Crystal record: Ti6AgIn (Pm-3)

Ti6AgIn was derived from Zr6AgIn (Pm-3) by replacing Zr by Ti.

How was it computed?
The DFT code relaxed the cell in r2SCAN, with the DFT code's soft PAW datasets, plane waves to 500 eV, Gaussian smearing of 0.1 eV. A copy was also relaxed with PBEsol, the machine-learned potential SevenNet-l3i5 and the hybrid HSE06.

Computing times, on virtual CPUs of a shared Intel Xeon server
Method | k-points | One run
r2SCAN | 7×7×7 | 41 s on 1 CPU
PBEsol | 7×7×7 | 27 s on 1 CPU
r2SCAN+D3(BJ)-ATM | 7×7×7 | 30 s on 1 CPU
HSE06 | 6×6×6 | 61 s on 4 CPUs
SevenNet-l3i5 | n/a | under 1 s on 1 CPU
PBEsol+DMFT (w2dynamics) | 8×8×8 | not given
One run is the wall time to compute the 8-atom cell from scratch, at fixed geometry with those k-points, plus any analysis of its bands, orbitals and charges, which differs between methods. DMFT's k-points and times are for primitive cells, which can have fewer atoms, and one run covers its bands and all the iterations of its loop.

HSE06 tends to make a metal's bands too wide and its moments too large, so a GGA is often nearer to measurement. The density of states is a broadened average over interpolated bands, and can be 20% or more from the value at the Fermi level itself.

Where are the atoms?
data_Ti6AgIn
_symmetry_space_group_name_H-M 'Pm-3'
_symmetry_Int_Tables_number 200
_cell_length_a 5.173
_cell_length_b 5.173
_cell_length_c 5.173
_cell_angle_alpha 90
_cell_angle_beta 90
_cell_angle_gamma 90
loop_
_atom_site_label
_atom_site_fract_x
_atom_site_fract_y
_atom_site_fract_z
Ti1 0 0.5 0.2454
Ag1 0 0 0
In1 0.5 0.5 0.5

What does the calculation predict?
Formation energy (eV/atom): r2SCAN gives −0.081, PBEsol gives −0.109, SevenNet-l3i5 gives −0.092, HSE06 gives −0.030
Volume per atom (Å³): r2SCAN gives 17.30, PBEsol gives 16.77, SevenNet-l3i5 gives 17.52, HSE06 gives 17.29
Bulk modulus (GPa): PBEsol gives 124, SevenNet-l3i5 gives 108, HSE06 gives 125
Density of states within 0.4 eV of E_F (states/eV per atom): r2SCAN gives 1.12, PBEsol gives 1.19
Shear modulus (GPa): PBEsol gives 63, SevenNet-l3i5 gives 19, HSE06 gives 78
Debye temperature from elasticity (K): PBEsol gives 411, SevenNet-l3i5 gives 230, HSE06 gives 455

It has no band gap in r2SCAN, and the states at the Fermi level are mainly Ti d. Dynamical mean-field theory (PBEsol+DMFT in w2dynamics; U = 3.7 eV and J = 0.57 eV on Ti d) describes the paramagnet at 600 K. Such results depend on U and J. The paramagnet is a Fermi liquid. It has a mass enhancement of 1.3 and no large unscreened d moment.

What is known of its stability?
At 0 K, r2SCAN finds no imaginary vibration at the zone centre.